Orthorhombic Ba3LaPb2 from first principles

Ba3LaPb2 was built from Ba3LaBi2 (Immm; itself made from Ba2Bi by substitution) by replacing Bi by Pb.

Method
The geometry is from PBEsol (420 eV cutoff) under symmetry constraints. Values from the machine-learned potential MACE-MPA-0 and r2SCAN follow a separate relaxation.

Computing times, on virtual CPUs of a shared Intel Xeon (Granite Rapids) server
Method | k-points | One run
PBEsol | 8×8×8 | 92 s on 1 CPU
r2SCAN | 8×8×8 | 2.8 min on 1 CPU
MACE-MPA-0 | n/a | under 1 s on 1 CPU
One run is the wall time to compute the 6-atom cell from scratch, at fixed geometry with those k-points, plus any analysis of its bands, orbitals and charges, which differs between methods.

The density of states is a broadened average over interpolated bands, and can be 20% or more from the value at the Fermi level itself.

Structure
The crystal is orthorhombic (Immm). Its primitive cell in extended XYZ format, in Å:
6
Lattice="0 -4.9931 0 -5.3704 0 0 2.6852 -2.4965 -9.2308" pbc="T T T"
Ba 0 -4.993 -5.875
Ba -2.685 -2.497 -3.356
Ba -2.685 0 0
La 0 -2.497 0
Pb 0 -4.993 -2.327
Pb -2.685 -2.497 -6.904

Stability
At 0 K, PBEsol finds no imaginary vibration at the zone centre.

Properties
Property | PBEsol | MACE-MPA-0 | r2SCAN
Formation energy (eV/atom) | −0.454 | −0.439 | −0.613
Volume per atom (Å³) | 41.25 | 43.86 | 43.68
Bulk modulus (GPa) | 25 | 22 | n/a
Density of states at E_F (states/eV per atom) | 1.00 | n/a | 0.84
Shear modulus (GPa) | 12 | 12 | n/a
Highest phonon at Γ (cm⁻¹) | 95 | 81 | n/a

It has no band gap in PBEsol.